Relaxed structures: GeTeO4

Hydrostatic pressure was applied to GeTeO4. The atoms and the lattice relaxed at each pressure.

GeTeO4 (Cmmm), unstable to distortion according to a learned potential, relaxed in PBEsol (GPAW):
{"group": "Cmmm", "cell": {"a": 6.756, "b": 6.798, "c": 3.095}, "sites": [["Ge", "2c", 0, 0.5, 0.5], ["O", "4h", 0.2187, 0, 0.5], ["O", "4i", 0, 0.3216, 0], ["Te", "2a", 0, 0, 0]]}

GeTeO4 (Cmmm), at 5 GPa, relaxed in PBEsol (GPAW):
{"group": "Cmmm", "cell": {"a": 6.704, "b": 6.727, "c": 3.075}, "sites": [["Ge", "2c", 0, 0.5, 0.5], ["O", "4h", 0.2194, 0, 0.5], ["O", "4i", 0, 0.3209, 0], ["Te", "2a", 0, 0, 0]]}

GeTeO4 (Cmmm), at 10 GPa, relaxed in PBEsol (GPAW):
{"group": "Cmmm", "cell": {"a": 6.658, "b": 6.666, "c": 3.056}, "sites": [["Ge", "2c", 0, 0.5, 0.5], ["O", "4h", 0.22, 0, 0.5], ["O", "4i", 0, 0.3204, 0], ["Te", "2a", 0, 0, 0]]}

GeTeO4 (Cmmm), at 15 GPa, relaxed in PBEsol (GPAW) (doubtful):
{"group": "Cmmm", "cell": {"a": 6.613, "b": 6.618, "c": 3.038}, "sites": [["Ge", "2c", 0, 0.5, 0.5], ["O", "4g", 0.1801, 0.5, 0], ["O", "4j", 0, 0.2205, 0.5], ["Te", "2a", 0, 0, 0]]}

GeTeO4 (Cmmm), at 20 GPa, relaxed in PBEsol (GPAW) (doubtful):
{"group": "Cmmm", "cell": {"a": 6.565, "b": 6.582, "c": 3.021}, "sites": [["Ge", "2c", 0, 0.5, 0.5], ["O", "4g", 0.1804, 0.5, 0], ["O", "4j", 0, 0.2209, 0.5], ["Te", "2a", 0, 0, 0]]}
